Computed properties of BaLiAs (Cmcm)

BaLiAs was modelled from BaCuAs (Cmcm) by replacing Cu by Li.

Method
The geometry is from r2SCAN (VASP, 520 eV cutoff) under symmetry constraints. Single-point runs followed with the hybrid HSE06 (VASP). Values from PBEsol (GPAW) and the machine-learned potential PET-MAD-S 1.6 follow a separate relaxation.

Computing times, on virtual CPUs of a shared Intel Xeon server
Method | k-points | One run
r2SCAN (VASP) | 9×9×8 | not given
r2SCAN (GPAW) | 9×9×8 | 4.5 min on 8 CPUs
PBEsol (GPAW) | 9×9×8 | 2.2 min on 4 CPUs
r2SCAN-L (VASP) | 9×9×8 | not given
HSE06 (VASP) | 5×5×5 | not given
PET-MAD-S 1.6 | n/a | under 1 s on 1 CPU
One run is the wall time to compute the 6-atom cell from scratch, at fixed geometry with those k-points, plus any analysis of its bands, orbitals and charges, which differs between methods.

A machine-learned potential finds that this structure, once disturbed, distorts and gains at least 176 meV per atom.

Structure
data_BaLiAs
_symmetry_space_group_name_H-M 'Cmcm'
_symmetry_Int_Tables_number 63
_cell_length_a 4.866
_cell_length_b 15.838
_cell_length_c 4.898
_cell_angle_alpha 90
_cell_angle_beta 90
_cell_angle_gamma 90
loop_
_atom_site_label
_atom_site_fract_x
_atom_site_fract_y
_atom_site_fract_z
Li1 0 0 0
As1 0 0.132 0.75
Ba1 0 0.6608 0.25

Stability
At 0 K, PET-MAD-S 1.6 finds it unstable, with imaginary vibration at the zone centre (down to 88i cm⁻¹).

Properties
Band gap (eV): r2SCAN gives 0.82, HSE06 gives 1.08, PBEsol gives 0.33
Formation energy (eV/atom): r2SCAN gives −1.007, PBEsol gives −0.781, PET-MAD-S 1.6 gives −1.003
Volume per atom (Å³): r2SCAN gives 31.46, PBEsol gives 30.67, PET-MAD-S 1.6 gives 31.34
Bulk modulus (GPa): PET-MAD-S 1.6 gives 29
Harmonic-mean electron mass (m_e): r2SCAN gives 0.259, PBEsol gives 0.180
Harmonic-mean hole mass (m_e): r2SCAN gives 0.43, PBEsol gives 0.31

In r2SCAN the gap is direct; the valence edge is mainly As p.